Relaxed structures: InGaB4As6

A uniaxial stress strained InGaB4As6 along [001]. Positive strain is tensile. Indices refer to the conventional cell of the ordered crystal (Cm). The atoms and the rest of the lattice relaxed, so that the only stress is the imposed one.

InGaB4As6 (Cm), relaxed in HSE06 (VASP):
{"group": "Cm", "cell": {"a": 6.324, "b": 10.853, "c": 6.322, "beta": 111.09}, "sites": [["As", "2a", 0.0837, 0.5, 0.9016], ["As", "2a", 0.0973, 0, 0.4175], ["As", "4b", 0.1356, 0.3157, 0.3612], ["As", "4b", 0.1448, 0.1939, 0.8585], ["B", "4b", 0.0003, 0.1735, 0.4993], ["B", "4b", 0.002, 0.329, 0.9983], ["Ga", "2a", 0.4979, 0, 0.5005], ["In", "2a", 0.0057, 0, 0.9957]]}

InGaB4As6 (Cm), relaxed in PBEsol (GPAW):
{"group": "Cm", "cell": {"a": 6.328, "b": 10.853, "c": 6.327, "beta": 111.17}, "sites": [["As", "2a", 0.0839, 0.5, 0.9031], ["As", "2a", 0.0961, 0, 0.4176], ["As", "4b", 0.1359, 0.3149, 0.3608], ["As", "4b", 0.1449, 0.1943, 0.8582], ["B", "4b", 0.0019, 0.3288, 0.9986], ["B", "4b", 0.5, 0.3265, 0.4992], ["Ga", "2a", 0.4987, 0, 0.5003], ["In", "2a", 0.0061, 0, 0.9955]]}

InGaB4As6 (Cm), -1% uniaxial strain along [001], relaxed in HSE06 (VASP):
{"group": "Cm", "cell": {"a": 6.32, "b": 10.885, "c": 6.258, "beta": 110.75}, "sites": [["As", "2a", 0.0837, 0.5, 0.902], ["As", "2a", 0.0977, 0, 0.418], ["As", "4b", 0.1359, 0.3157, 0.3617], ["As", "4b", 0.1451, 0.194, 0.8592], ["B", "4b", 0.0004, 0.1734, 0.4992], ["B", "4b", 0.0019, 0.3292, 0.9983], ["Ga", "2a", 0.4974, 0, 0.4994], ["In", "2a", 0.0046, 0, 0.9937]]}

InGaB4As6 (Cm), -1% uniaxial strain along [001], relaxed in PBEsol (GPAW):
{"group": "Cm", "cell": {"a": 6.323, "b": 10.884, "c": 6.264, "beta": 110.83}, "sites": [["As", "2a", 0.0841, 0.5, 0.9037], ["As", "2a", 0.0966, 0, 0.4184], ["As", "4b", 0.1361, 0.3149, 0.3612], ["As", "4b", 0.1451, 0.1943, 0.8587], ["B", "4b", 0.0017, 0.329, 0.9985], ["B", "4b", 0.4999, 0.3267, 0.499], ["Ga", "2a", 0.4984, 0, 0.4992], ["In", "2a", 0.0053, 0, 0.9938]]}

InGaB4As6 (Cm), -1% uniaxial strain along [001], relaxed in r2SCAN (VASP):
{"group": "Cm", "cell": {"a": 6.34, "b": 10.914, "c": 6.28, "beta": 110.68}, "sites": [["As", "2a", 0.0841, 0.5, 0.9012], ["As", "2a", 0.0987, 0, 0.4176], ["As", "4b", 0.1353, 0.3163, 0.3619], ["As", "4b", 0.1448, 0.1938, 0.8594], ["B", "4b", 0.0006, 0.1733, 0.4993], ["B", "4b", 0.0019, 0.3294, 0.9981], ["Ga", "2a", 0.4974, 0, 0.4998], ["In", "2a", 0.0045, 0, 0.9939]]}

InGaB4As6 (Cm), -2% uniaxial strain along [001], relaxed in HSE06 (VASP):
{"group": "Cm", "cell": {"a": 6.316, "b": 10.917, "c": 6.195, "beta": 110.42}, "sites": [["As", "2a", 0.0839, 0.5, 0.9025], ["As", "2a", 0.0978, 0, 0.4187], ["As", "4b", 0.1361, 0.3157, 0.3622], ["As", "4b", 0.1455, 0.1941, 0.8599], ["B", "4b", 0.0003, 0.1733, 0.4991], ["B", "4b", 0.0019, 0.3294, 0.9983], ["Ga", "2a", 0.4968, 0, 0.4979], ["In", "2a", 0.0038, 0, 0.9919]]}

InGaB4As6 (Cm), -2% uniaxial strain along [001], relaxed in PBEsol (GPAW):
{"group": "Cm", "cell": {"a": 6.317, "b": 10.916, "c": 6.201, "beta": 110.5}, "sites": [["As", "2a", 0.0844, 0.5, 0.9044], ["As", "2a", 0.0969, 0, 0.4193], ["As", "4b", 0.1363, 0.3149, 0.3616], ["As", "4b", 0.1454, 0.1944, 0.8593], ["B", "4b", 0.0016, 0.3293, 0.9984], ["B", "4b", 0.4997, 0.3268, 0.4988], ["Ga", "2a", 0.498, 0, 0.498], ["In", "2a", 0.0047, 0, 0.9922]]}

InGaB4As6 (Cm), -2% uniaxial strain along [001], relaxed in r2SCAN (VASP):
{"group": "Cm", "cell": {"a": 6.334, "b": 10.943, "c": 6.217, "beta": 110.35}, "sites": [["As", "2a", 0.0841, 0.5, 0.9016], ["As", "2a", 0.0989, 0, 0.4183], ["As", "4b", 0.1355, 0.3163, 0.3624], ["As", "4b", 0.1452, 0.1939, 0.86], ["B", "4b", 0.0006, 0.1732, 0.4992], ["B", "4b", 0.0019, 0.3295, 0.9982], ["Ga", "2a", 0.4968, 0, 0.4985], ["In", "2a", 0.0036, 0, 0.9921]]}

InGaB4As6 (Cm), -3% uniaxial strain along [001], relaxed in HSE06 (VASP):
{"group": "Cm", "cell": {"a": 6.308, "b": 10.947, "c": 6.132, "beta": 110.06}, "sites": [["As", "2a", 0.4017, 0.5, 0.5807], ["As", "2a", 0.416, 0, 0.097], ["As", "4b", 0.3542, 0.3059, 0.1394], ["As", "4b", 0.3637, 0.1843, 0.6373], ["B", "4b", 0.4982, 0.1704, 0.0018], ["B", "4b", 0.4997, 0.3269, 0.5011], ["Ga", "2a", 0.0037, 0.5, 0.5032], ["In", "2a", 0.4971, 0.5, 0.01]]}

InGaB4As6 (Cm), -3% uniaxial strain along [001], relaxed in PBEsol (GPAW):
{"group": "Cm", "cell": {"a": 6.31, "b": 10.951, "c": 6.137, "beta": 110.18}, "sites": [["As", "2a", 0.4029, 0.5, 0.5796], ["As", "2a", 0.4152, 0, 0.0949], ["As", "4b", 0.3543, 0.3055, 0.1401], ["As", "4b", 0.3635, 0.1852, 0.6379], ["B", "4b", 0.0005, 0.173, 0.5015], ["B", "4b", 0.4985, 0.1705, 0.0019], ["Ga", "2a", 0.0026, 0.5, 0.5034], ["In", "2a", 0.4958, 0.5, 0.0094]]}

InGaB4As6 (Cm), -3% uniaxial strain along [001], relaxed in r2SCAN (VASP):
{"group": "Cm", "cell": {"a": 6.328, "b": 10.975, "c": 6.153, "beta": 110.01}, "sites": [["As", "2a", 0.4009, 0.5, 0.581], ["As", "2a", 0.4156, 0, 0.0979], ["As", "4b", 0.3544, 0.306, 0.1393], ["As", "4b", 0.3644, 0.1837, 0.6372], ["B", "4b", 0.498, 0.1703, 0.0019], ["B", "4b", 0.4994, 0.3269, 0.5009], ["Ga", "2a", 0.0039, 0.5, 0.5029], ["In", "2a", 0.497, 0.5, 0.0096]]}

InGaB4As6 (Cm), -3% uniaxial strain along [001], other dimensions held, relaxed in HSE06 (VASP):
{"group": "Cm", "cell": {"a": 6.298, "b": 10.851, "c": 6.132, "beta": 110.46}, "sites": [["As", "2a", 0.0838, 0.5, 0.9029], ["As", "2a", 0.098, 0, 0.4192], ["As", "4b", 0.1365, 0.3157, 0.3627], ["As", "4b", 0.1462, 0.1944, 0.8604], ["B", "4b", 0, 0.1733, 0.499], ["B", "4b", 0.0018, 0.3294, 0.9985], ["Ga", "2a", 0.4963, 0, 0.4968], ["In", "2a", 0.0029, 0, 0.9901]]}

InGaB4As6 (Cm), -3% uniaxial strain along [001], other dimensions held, relaxed in PBEsol (GPAW):
{"group": "Cm", "cell": {"a": 6.303, "b": 10.853, "c": 6.137, "beta": 110.58}, "sites": [["As", "2a", 0.0847, 0.5, 0.905], ["As", "2a", 0.0969, 0, 0.4202], ["As", "4b", 0.1366, 0.3147, 0.362], ["As", "4b", 0.1461, 0.1947, 0.8598], ["B", "4b", 0.0015, 0.3293, 0.9984], ["B", "4b", 0.4992, 0.3268, 0.4986], ["Ga", "2a", 0.4973, 0, 0.4966], ["In", "2a", 0.0042, 0, 0.9906]]}

InGaB4As6 (Cm), -3% uniaxial strain along [001], other dimensions held, relaxed in r2SCAN (VASP):
{"group": "Cm", "cell": {"a": 6.321, "b": 10.888, "c": 6.153, "beta": 110.42}, "sites": [["As", "2a", 0.0843, 0.5, 0.9021], ["As", "2a", 0.0988, 0, 0.4189], ["As", "4b", 0.1358, 0.3162, 0.3628], ["As", "4b", 0.1459, 0.1942, 0.8606], ["B", "4b", 0.0003, 0.1732, 0.4991], ["B", "4b", 0.002, 0.3296, 0.9984], ["Ga", "2a", 0.496, 0, 0.497], ["In", "2a", 0.003, 0, 0.9903]]}
